HfTiSnPtSe8 (P2/m)

HfTiSnPtSe8 was built from Hf2SnPtSe8 (P2/m; itself made from PtSe2 by substitution) by replacing 50% of the Hf by Ti in an ordered pattern.

Method
r2SCAN+D3(BJ): meta-GGA DFT (our DFT code), gave the structure
HSE06+D3(BJ): hybrid DFT (our DFT code), relaxed for itself
rVV10: plane-wave DFT (our DFT code), relaxed for itself

Computing times, on virtual CPUs of a shared AMD EPYC server
Method | k-points | One run
r2SCAN+D3(BJ) (our DFT code) | 5×8×3 | 2.7 min on 1 CPU
rVV10 (our DFT code) | 5×8×3 | 1.7 min on 1 CPU
r2SCAN (VASP) | 5×8×3 | not given
HSE06+D3(BJ) (our DFT code) | 5×8×3 | 2.4 min on 8 CPUs
sX-LDA (VASP) | 6×8×4 | not given
One run is the wall time to compute the 12-atom cell from scratch, at fixed geometry with those k-points, plus any analysis of its bands, orbitals and charges, which differs between methods. sX-LDA (VASP) takes its exact exchange from every second k-point along each axis.

HSE06+D3(BJ) (our DFT code): In tests on layered crystals, this functional made a layer's own lattice about 1% too small, and put the layers about 3% too close. HSE06+D3(BJ) tends to make a metal's bands too wide and its moments too large, so a GGA is often nearer to measurement. The density of states is a broadened average over interpolated bands, and can be 20% or more from the value at the Fermi level itself.

Structure
Monoclinic, P2/m (No. 10), with a = 6.400 Å, b = 3.714 Å, c = 12.029 Å, β = 90.6°
Se 2n (0.149, 1/2, 0.6204), 2m (0.682, 0, 0.1306), 2n (0.154, 1/2, 0.1244), 2m (0.319, 0, 0.3726)
Sn 1e (1/2, 1/2, 0)
Ti 1a (0, 0, 0)
Hf 1h (1/2, 1/2, 1/2)
Pt 1c (0, 0, 1/2)

Stability
At 0 K, r2SCAN+D3(BJ) finds it unstable, with imaginary vibration at the zone centre (down to 64i cm⁻¹).

Properties
Property | Method and value
Formation energy (eV/atom) | r2SCAN+D3(BJ) gives −0.851, HSE06+D3(BJ) gives −0.842, rVV10 gives −0.683
Volume per atom (Å³) | r2SCAN+D3(BJ) gives 23.82, HSE06+D3(BJ) gives 22.33, rVV10 gives 24.53
Bulk modulus (GPa) | rVV10 gives 38
Density of states within 0.4 eV of E_F (states/eV per atom) | r2SCAN+D3(BJ) gives 0.25, HSE06+D3(BJ) gives 0.14, rVV10 gives 0.34

It has no band gap in r2SCAN+D3(BJ), and the states at the Fermi level are mainly Se p. It has none in HSE06+D3(BJ) or sX-LDA either. BEEF-vdW in the program VASP disagrees on the volume per atom, giving 26.78 Å³. Local-orbital vdW-DF in the program SIESTA disagrees on the volume per atom, giving 26.59 Å³.